Crystal record: PbLaFe2O6 (R32)

PbLaFe2O6 was built from SrLaFe2O6 (R32) by replacing Sr by Pb.

VASP relaxed the cell in PBEsol, with PBE PAW potentials (O, Fe, La, Pb_d), a 520 eV cutoff, Gaussian smearing of 0.1 eV. That geometry also served for the hybrid HSE06 (our DFT code) and PBEsol+U (our DFT code; an effective U of 4.5 eV on Fe d (orthogonalised atomic orbitals)). A copy was also relaxed with the machine-learned potential PET-OMat-S.

Computing times, on virtual CPUs of a shared Intel Xeon (Granite Rapids) server
Method | k-points | One run
PBEsol (VASP) | 8×8×8 | not given
PBEsol+U (our DFT code) | 8×8×8 | 3.3 min on 2 CPUs
revTPSS (VASP) | 8×8×8 | not given
HSE06 (our DFT code) | 4×4×4 | 6.3 min on 2 CPUs
PET-OMat-S | n/a | under 1 s on 1 CPU
One run is the wall time to compute the 10-atom cell from scratch, at fixed geometry with those k-points, plus any analysis of its bands, orbitals and charges, which differs between methods.

The density of states is a broadened average over interpolated bands, and can be 20% or more from the value at the Fermi level itself. Bulk PbLaFe2O6 was computed with parallel spins. At its relaxed geometry under PBEsol, one antiparallel start ends about 285 meV per magnetic atom higher, and no other order was tried.

Trigonal, R32 (No. 155, hexagonal axes), with a = 5.415 Å, c = 13.180 Å
O 9d (0, 0.4744, 0), 9e (0, 0.5343, 1/2)
Fe 6c (0, 0, 0.2500)
Pb 3a (0, 0, 0)
La 3b (0, 0, 1/2)

Property | Method and value
Formation energy (eV/atom) | PBEsol gives −1.899
Spin moment per atom (μB) | PBEsol gives 0.64, HSE06 gives 0.90, PBEsol+U gives 0.90
Volume per atom (Å³) | PBEsol gives 11.16, PET-OMat-S gives 12.41
Bulk modulus (GPa) | PET-OMat-S gives 137
Density of states at E_F (states/eV per atom) | PBEsol gives 0.37, PBEsol+U gives 0.10

It has no band gap in PBEsol, and the states at the Fermi level are mainly Fe d.

At 0 K, PET-OMat-S finds it unstable, with imaginary vibration at the zone centre (down to 39i cm⁻¹).